ScTlCu2O4 (P-6m2)

This crystal was modelled from ScCuO2 (P63/mmc) by making a 2 + 2 superlattice of Sc and Tl (0001) planes.

r2SCAN: meta-GGA DFT (VASP), gave the structure
PBEsol: plane-wave DFT (VASP), relaxed for itself
MACE-MPA-0: machine-learned potential, relaxed for itself
mTASK: meta-GGA DFT (VASP), at the r2SCAN geometry

Computing times, on virtual CPUs of a shared Intel Xeon server
Method | k-points | One run
r2SCAN (VASP) | 11×11×1 | not given
r2SCAN (GPAW) | 11×11×1 | 6.5 min on 8 CPUs
PBEsol (VASP) | 11×11×1 | not given
mTASK (VASP) | 11×11×1 | not given
MACE-MPA-0 | n/a | under 1 s on 1 CPU
One run is the wall time to compute the 16-atom cell from scratch, at fixed geometry with those k-points, plus any analysis of its bands, orbitals and charges, which differs between methods.

mTASK is a more strongly nonlocal form of the meta-GGA TASK, made for the gaps of low-dimensional materials. The density of states is a broadened average over interpolated bands, and can be 20% or more from the value at the Fermi level itself.

Formation energy (eV/atom): r2SCAN gives −1.631, PBEsol gives −1.503, MACE-MPA-0 gives −1.596
Volume per atom (Å³): r2SCAN gives 13.98, PBEsol gives 13.81, MACE-MPA-0 gives 14.44
Bulk modulus (GPa): MACE-MPA-0 gives 115
Density of states within 0.4 eV of E_F (states/eV per atom): r2SCAN gives 0.36, PBEsol gives 0.48, mTASK gives 0.40

It has no band gap in r2SCAN, and the states at the Fermi level are mainly Cu d.

At 0 K, MACE-MPA-0 finds no imaginary vibration in a supercell of 64 atoms.

{"space_group": "P-6m2 (No. 187)", "abc_angstrom": [3.331, 3.331, 23.274], "angles": [90, 90, 120], "sites": [["O", "2h", 0.3333, 0.6667, 0.0783], ["O", "2h", 0.3333, 0.6667, 0.4217], ["O", "2i", 0.6667, 0.3333, 0.3379], ["O", "2i", 0.6667, 0.3333, 0.1814], ["Tl", "2g", 0, 0, 0.1298], ["Sc", "2g", 0, 0, 0.3798], ["Cu", "1c", 0.3333, 0.6667, 0], ["Cu", "1d", 0.3333, 0.6667, 0.5], ["Cu", "2i", 0.6667, 0.3333, 0.2596]]}